Relaxed structures: In4TeSeS2

In a sheet of In4TeSeS2, every In atom was replaced by Al or Ga. Each began in the structure of In4TeSeS2, and the atoms and the in-plane lattice relaxed within its symmetry.

A sheet of Al4TeSeS2, relaxed in PBE:
8
Lattice="6.4886 0 0 0 3.773 0 0 0 18.1946" pbc="T T F"
Se 6.381 0 6.526
S 3.13 1.886 6.674
Al 2.101 0 7.678
Al 5.256 1.886 7.677
Al 2.128 0 10.267
Al 5.212 1.886 10.262
S 3.122 1.886 11.261
Te 6.372 0 11.695

A sheet of Ga4TeSeS2, relaxed in PBE:
8
Lattice="6.5593 0 0 0 3.8127 0 0 0 18.0396" pbc="T T F"
Se 6.448 0 6.499
S 3.168 1.906 6.648
Ga 2.113 0 7.665
Ga 5.323 1.906 7.666
Ga 2.132 0 10.137
Ga 5.285 1.906 10.132
S 3.165 1.906 11.142
Te 6.436 0 11.552
